Relaxed structures: WMoSeSTe2

One point defect at a time was put into WMoSeSTe2: S vacancy (next to 3 Mo); Mo vacancy (next to 3 Se and 3 Te); W-on-Te antisite (site 1 of 4). The perfect cell has 36 atoms. Its lattice was held, and the atoms relaxed.

WMoSeSTe2 (P3m1), relaxed in rev-vdW-DF2 (VASP):
{"group": "P3m1", "cell": {"a": 3.382, "c": 26.647}, "sites": [["Mo", "1b", "1/3", "2/3", 0.125], ["Mo", "1b", "1/3", "2/3", 0.6341], ["S", "1a", 0, 0, 0.6891], ["S", "1b", "1/3", "2/3", 0.9347], ["Se", "1a", 0, 0, 0.1862], ["Se", "1b", "1/3", "2/3", 0.4407], ["Te", "1a", 0, 0, 0.054], ["Te", "1a", 0, 0, 0.5627], ["Te", "1b", "1/3", "2/3", 0.3076], ["Te", "1b", "1/3", "2/3", 0.8077], ["W", "1a", 0, 0, 0.379], ["W", "1a", 0, 0, 0.8793]]}

A neutral S vacancy (next to 3 Mo) in WMoSeSTe2 (P3m1), 36-atom cell, relaxed in rev-vdW-DF2 (VASP):
{"group": "P31m", "cell": {"a": 5.858, "c": 26.647}, "sites": [["Mo", "3c", 0, 0.3333, 0.8753], ["Mo", "3c", 0, 0.3822, 0.3663], ["S", "2b", "1/3", "2/3", 0.3088], ["S", "3c", 0, 0.3337, 0.0647], ["Se", "1a", 0, 0, 0.8141], ["Se", "2b", "1/3", "2/3", 0.8141], ["Se", "3c", 0, 0.3318, 0.5605], ["Te", "1a", 0, 0, 0.423], ["Te", "1a", 0, 0, 0.9463], ["Te", "2b", "1/3", "2/3", 0.4423], ["Te", "2b", "1/3", "2/3", 0.9463], ["Te", "3c", 0, 0.3324, 0.1916], ["Te", "3c", 0, 0.3338, 0.6935], ["W", "1a", 0, 0, 0.1198], ["W", "1a", 0, 0, 0.6224], ["W", "2b", "1/3", "2/3", 0.1201], ["W", "2b", "1/3", "2/3", 0.6221]]}

A neutral Mo vacancy (next to 3 Se and 3 Te) in WMoSeSTe2 (P3m1), 36-atom cell, relaxed in rev-vdW-DF2 (VASP):
{"group": "P31m", "cell": {"a": 5.858, "c": 26.647}, "sites": [["Mo", "1a", 0, 0, 0.3669], ["Mo", "2b", "1/3", "2/3", 0.3669], ["Mo", "2b", "1/3", "2/3", 0.8682], ["S", "1a", 0, 0, 0.0657], ["S", "2b", "1/3", "2/3", 0.0658], ["S", "3c", 0, 0.6667, 0.3119], ["Se", "1a", 0, 0, 0.5614], ["Se", "2b", "1/3", "2/3", 0.561], ["Se", "3c", 0, 0.6706, 0.8122], ["Te", "1a", 0, 0, 0.1926], ["Te", "1a", 0, 0, 0.6937], ["Te", "2b", "1/3", "2/3", 0.1927], ["Te", "2b", "1/3", "2/3", 0.6946], ["Te", "3c", 0, 0.6667, 0.4384], ["Te", "3c", 0, 0.6732, 0.9426], ["W", "3c", 0, 0.6649, 0.6229], ["W", "3c", 0, 0.6662, 0.1209]]}

A neutral W-on-Te antisite (site 1 of 4) in WMoSeSTe2 (P3m1), 36-atom cell, spin-polarized, relaxed in rev-vdW-DF2 (VASP):
{"group": "P31m", "cell": {"a": 5.858, "c": 26.647}, "sites": [["Mo", "1a", 0, 0, 0.3629], ["Mo", "1a", 0, 0, 0.8762], ["Mo", "2b", "1/3", "2/3", 0.362], ["Mo", "2b", "1/3", "2/3", 0.876], ["S", "1a", 0, 0, 0.0632], ["S", "2b", "1/3", "2/3", 0.0717], ["S", "3c", 0, 0.6707, 0.3075], ["Se", "1a", 0, 0, 0.5579], ["Se", "2b", "1/3", "2/3", 0.558], ["Se", "3c", 0, 0.667, 0.8148], ["Te", "1a", 0, 0, 0.6911], ["Te", "2b", "1/3", "2/3", 0.1966], ["Te", "2b", "1/3", "2/3", 0.6911], ["Te", "3c", 0, 0.6655, 0.4339], ["Te", "3c", 0, 0.6658, 0.9472], ["W", "1a", 0, 0, 0.1937], ["W", "3c", 0, 0.6669, 0.6197], ["W", "3c", 0, 0.6949, 0.1252]]}
